Relaxed structures: ZnGeAs2

The amount of Pd in ZnGeAs2 was varied, by putting it in place of one Zn atom in cells of 32 and 16 atoms. In each cell the atoms and the lattice relaxed.

ZnGeAs2 (I-42d), relaxed in rev-vdW-DF2 (VASP):
{"group": "I-42d", "cell": {"a": 5.729, "c": 11.335}, "sites": [["As", "8d", 0.2479, 0.75, 0.125], ["Ge", "4b", 0, 0, 0.5], ["Zn", "4a", 0, 0, 0]]}

ZnGeAs2 (I-42d), relaxed in WC (SIESTA):
{"group": "I-42d", "cell": {"a": 5.686, "c": 11.28}, "sites": [["As", "8d", 0.2471, 0.75, 0.125], ["Ge", "4b", 0, 0, 0.5], ["Zn", "4a", 0, 0, 0]]}

Pd substituting for Zn in ZnGeAs2 (I-42d), 12.5% Pd, relaxed in r2SCAN (VASP):
{"group": "I-4", "cell": {"a": 8.02, "c": 22.457}, "sites": [["As", "8g", 0.0003, 0.7496, 0.4376], ["As", "8g", 0.0011, 0.7499, 0.9371], ["As", "8g", 0.0023, 0.2501, 0.1875], ["As", "8g", 0.0036, 0.7483, 0.6885], ["Ge", "4e", 0, 0, 0.2494], ["Ge", "4f", 0, 0.5, 0.5004], ["Ge", "8g", 0.247, 0.2499, 0.6255], ["Pd", "2d", 0, 0.5, 0.75], ["Zn", "2a", 0, 0, 0], ["Zn", "2b", 0, 0, 0.5], ["Zn", "2c", 0, 0.5, 0.25], ["Zn", "8g", 0.2474, 0.7502, 0.1247]]}

Pd substituting for Zn in ZnGeAs2 (I-42d), 12.5% Pd, relaxed in PBEsol (Quantum ESPRESSO):
{"group": "I-4", "cell": {"a": 7.999, "c": 22.427}, "sites": [["As", "8g", 0, 0.249, 0.9371], ["As", "8g", 0.0006, 0.2493, 0.4376], ["As", "8g", 0.0017, 0.2511, 0.1876], ["As", "8g", 0.0054, 0.7467, 0.6885], ["Ge", "4e", 0, 0, 0.2496], ["Ge", "4f", 0, 0.5, 0.5004], ["Ge", "8g", 0.2464, 0.25, 0.6255], ["Pd", "2d", 0, 0.5, 0.75], ["Zn", "2a", 0, 0, 0], ["Zn", "2b", 0, 0, 0.5], ["Zn", "2c", 0, 0.5, 0.25], ["Zn", "8g", 0.2469, 0.75, 0.1248]]}

Pd substituting for Zn in ZnGeAs2 (I-42d), 12.5% Pd, relaxed in rev-vdW-DF2 (VASP):
{"group": "I-4", "cell": {"a": 8.096, "c": 22.715}, "sites": [["As", "8g", 0.0005, 0.2486, 0.9371], ["As", "8g", 0.0009, 0.2486, 0.4375], ["As", "8g", 0.0013, 0.2515, 0.1875], ["As", "8g", 0.0059, 0.7456, 0.6888], ["Ge", "4e", 0, 0, 0.2495], ["Ge", "4f", 0, 0.5, 0.5003], ["Ge", "8g", 0.2462, 0.2503, 0.6256], ["Pd", "2d", 0, 0.5, 0.75], ["Zn", "2a", 0, 0, 0], ["Zn", "2b", 0, 0, 0.5], ["Zn", "2c", 0, 0.5, 0.25], ["Zn", "8g", 0.2469, 0.75, 0.1248]]}

Pd substituting for Zn in ZnGeAs2 (I-42d), 12.5% Pd, relaxed in WC (SIESTA):
{"group": "I-4", "cell": {"a": 8.04, "c": 22.593}, "sites": [["As", "8g", 0.0007, 0.2482, 0.9372], ["As", "8g", 0.0008, 0.2519, 0.1875], ["As", "8g", 0.0021, 0.2484, 0.4375], ["As", "8g", 0.0054, 0.7462, 0.6885], ["Ge", "4e", 0, 0, 0.2495], ["Ge", "4f", 0, 0.5, 0.5003], ["Ge", "8g", 0.2467, 0.2497, 0.6254], ["Pd", "2d", 0, 0.5, 0.75], ["Zn", "2a", 0, 0, 0], ["Zn", "2b", 0, 0, 0.5], ["Zn", "2c", 0, 0.5, 0.25], ["Zn", "8g", 0.2475, 0.7508, 0.125]]}

Pd substituting for Zn in ZnGeAs2 (I-42d), 25% Pd, relaxed in r2SCAN (VASP):
16
Lattice="-2.8396 2.8817 -5.5574 2.8396 -2.8817 -5.5574 -5.6453 -5.7294 0" pbc="T T T"
Pd -5.654 -2.856 -8.307
Ge -2.831 0.008 -8.323
As -4.236 -4.311 -6.987
As -1.398 -1.431 -6.942
Zn -8.447 -2.877 -5.574
Zn -2.861 -2.835 -5.574
Ge -5.593 -5.751 -5.545
Ge -0.035 -5.724 -5.545
As -7.035 -4.311 -4.185
As -4.272 -1.402 -4.185
As -4.157 -7.193 -4.122
As -1.471 -4.283 -4.122
Ge -5.654 -2.856 -2.791
Zn -2.831 0.008 -2.787
As -4.232 -4.284 -1.43
As -1.424 -1.434 -1.384

Pd substituting for Zn in ZnGeAs2 (I-42d), 25% Pd, relaxed in PBEsol (Quantum ESPRESSO):
16
Lattice="-2.8295 2.8606 -5.5732 2.8295 -2.8606 -5.5732 -5.6297 -5.6918 0" pbc="T T T"
Ge -2.822 0.007 -8.357
Pd -5.637 -2.839 -8.336
As -4.225 -4.252 -6.998
As -1.394 -1.427 -6.966
Ge -5.579 -5.707 -5.562
Ge -0.036 -5.691 -5.562
Zn -2.845 -2.812 -5.587
Zn -2.799 2.827 -5.587
As -4.246 -1.396 -4.19
As -1.399 1.411 -4.19
As -4.133 -7.137 -4.148
As -1.482 -4.261 -4.148
Ge -5.637 -2.839 -2.787
Zn -2.822 0.007 -2.789
As -4.219 -4.286 -1.425
As -1.421 -1.419 -1.393

Pd substituting for Zn in ZnGeAs2 (I-42d), 25% Pd, relaxed in rev-vdW-DF2 (VASP):
16
Lattice="-2.8635 2.9001 -5.6374 2.8635 -2.9001 -5.6374 -5.6951 -5.7684 0" pbc="T T T"
Pd -5.703 -2.876 -8.434
Ge -2.856 0.008 -8.448
As -4.278 -4.305 -7.087
As -1.408 -1.452 -7.043
Zn -2.879 -2.853 -5.654
Zn -2.832 2.869 -5.654
Ge -5.64 -5.784 -5.624
Ge -0.039 -5.769 -5.624
As -4.172 -7.234 -4.187
As -1.507 -4.319 -4.187
As -4.29 -1.415 -4.242
As -1.421 1.431 -4.242
Ge -5.703 -2.876 -2.823
Zn -2.856 0.008 -2.822
As -4.265 -4.348 -1.449
As -1.439 -1.433 -1.405

Pd substituting for Zn in ZnGeAs2 (I-42d), 25% Pd, relaxed in WC (SIESTA):
16
Lattice="-2.8413 2.8895 -5.5993 2.8413 -2.8895 -5.5993 -5.6477 -5.744 0" pbc="T T T"
Pd -5.656 -2.863 -8.374
Ge -2.833 0.009 -8.389
As -4.247 -4.303 -7.037
As -1.403 -1.456 -6.993
Ge -5.593 -5.773 -5.582
Ge -0.037 -5.733 -5.582
Zn -8.438 -2.883 -5.62
Zn -2.875 -2.844 -5.62
As -4.129 -7.219 -4.164
As -1.501 -4.286 -4.164
As -4.254 -1.401 -4.213
As -1.411 1.419 -4.213
Ge -5.656 -2.863 -2.808
Zn -2.833 0.009 -2.8
As -4.225 -4.313 -1.438
As -1.421 -1.416 -1.394
